Crystal record: Mn2Nb2Cr3Ru (Pmmm)

Mn2Nb2Cr3Ru was modelled from V4Cr3Ru (Pmmm) by replacing 50% of the V by Mn in an ordered pattern, then replacing V by Nb.

Method
PBEsol: plane-wave DFT, gave the structure
MACE-MPA-0: machine-learned potential, relaxed for itself

Computing times, on virtual CPUs of a shared AMD EPYC server
Method | k-points | One run
PBEsol | 12×8×4 | 1.7 min on 1 CPU
MACE-MPA-0 | n/a | under 1 s on 1 CPU
PBEsol+DMFT (w2dynamics) | 12×8×4 | not given
One run is the wall time to compute the 8-atom cell from scratch, at fixed geometry with those k-points, plus any analysis of its bands, orbitals and charges, which differs between methods. DMFT's k-points and times are for primitive cells, which can have fewer atoms, and one run covers its bands and all the iterations of its loop.

The formation energy's elemental references include antiferromagnetic fcc Mn. The spins were started parallel, and another order may lie lower.

Structure
{"space_group": "Pmmm (No. 47)", "abc_angstrom": [3.02, 4.193, 8.384], "angles": [90, 90, 90], "sites": [["Mn", "1a", 0, 0, 0], ["Mn", "1c", 0, 0, 0.5], ["Nb", "2r", 0, 0.5, 0.2439], ["Cr", "1f", 0.5, 0.5, 0], ["Cr", "2s", 0.5, 0, 0.2442], ["Ru", "1h", 0.5, 0.5, 0.5]]}

Properties
Formation energy (eV/atom): MACE-MPA-0 gives 0.036
Volume per atom (Å³): MACE-MPA-0 gives 14.18
Bulk modulus (GPa): MACE-MPA-0 gives 205

The hybrid HSE06 in a DFT program has no result, as its electronic state failed the program's own checks. The hybrid HISS in a DFT program has no result, as its electronic state failed the program's own checks. Dynamical mean-field theory (PBEsol+DMFT in w2dynamics; U = 4.5 eV and J = 0.7 eV on Cr d; U = 6 eV and J = 0.76 eV on Mn d; U = 3 eV and J = 0.48 eV on Nb d; U = 4.7 eV and J = 0.62 eV on Ru d) describes the paramagnet at 600 K. Such results depend on U and J. The paramagnet is a metal whose carriers scatter off the localised d electrons of Mn, so no mass enhancement is given. It has unscreened d moments of up to 2.9 μB.

Stability
At 0 K, MACE-MPA-0 finds no imaginary vibration in a supercell of 64 atoms. In PBEsol it is unstable against its elements.